Computed properties of Zr2FeZn3 (P63/mmc)

Zr2FeZn3 was built from Zr2FeAl3 (P63/mmc) by replacing Al by Zn.

We optimised the atoms and lattice with plane-wave PBEsol in our DFT code, keeping the symmetry. For comparison we relaxed it with the machine-learned potential MACE-MPA-0, r2SCAN (our DFT code) and SOGGA11 (VASP).

Computing times, on virtual CPUs of a shared AMD EPYC server
Method | k-points | One run
PBEsol (our DFT code) | 7×7×4 | 71 s on 1 CPU
SOGGA11 (VASP) | 7×7×4 | not given
r2SCAN (our DFT code) | 7×7×4 | 56 s on 1 CPU
MACE-MPA-0 | n/a | under 1 s on 1 CPU
PBEsol+DMFT (w2dynamics) | 8×8×4 | not given
One run is the wall time to compute the 12-atom cell from scratch, at fixed geometry with those k-points, plus any analysis of its bands, orbitals and charges, which differs between methods. DMFT's k-points and times are for primitive cells, which can have fewer atoms, and one run covers its bands and all the iterations of its loop.

SOGGA11 is a GGA of the Minnesota family, which keeps the gradient expansion to second order and was otherwise fitted to molecules. The density of states is a broadened average over interpolated bands, and can be 20% or more from the value at the Fermi level itself. Bulk Zr2FeZn3 was computed with parallel spins. At its relaxed geometry under PBEsol, the lower of two antiparallel starts ends within 15 meV per magnetic atom, so the true order is left open.

data_Zr2FeZn3
_symmetry_space_group_name_H-M 'P63/mmc'
_symmetry_Int_Tables_number 194
_cell_length_a 5.041
_cell_length_b 5.041
_cell_length_c 8.389
_cell_angle_alpha 90
_cell_angle_beta 90
_cell_angle_gamma 120
loop_
_atom_site_label
_atom_site_fract_x
_atom_site_fract_y
_atom_site_fract_z
Zn1 0.332 0.166 0.25
Fe1 0 0 0
Zr1 0.3333 0.6667 0.0513

Property | Method and value
Formation energy (eV/atom) | PBEsol gives −0.246, MACE-MPA-0 gives −0.222, SOGGA11 gives −0.202
Spin moment per atom (μB) | PBEsol gives 0.15, r2SCAN gives 0.04, SOGGA11 gives 0.19
Volume per atom (Å³) | PBEsol gives 15.39, MACE-MPA-0 gives 15.97, SOGGA11 gives 16.88
Bulk modulus (GPa) | PBEsol gives 125, MACE-MPA-0 gives 114
Density of states within 0.4 eV of E_F (states/eV per atom) | PBEsol gives 0.94, r2SCAN gives 0.67, SOGGA11 gives 1.05
Shear modulus (GPa) | PBEsol gives 62, MACE-MPA-0 gives 51

It has no band gap in PBEsol, and the states at the Fermi level are mainly Zr d and Fe d. Dynamical mean-field theory (PBEsol+DMFT in w2dynamics; U = 6.6 eV and J = 0.82 eV on Fe d) describes the paramagnet at 600 K. Such results depend on U and J. The paramagnet is a Fermi liquid. It has a mass enhancement of 1.4 and unscreened d moments of up to 0.8 μB.

At 0 K, PBEsol finds no imaginary vibration at the zone centre, though r2SCAN finds it unstable, with imaginary vibration at the zone centre (down to 199i cm⁻¹).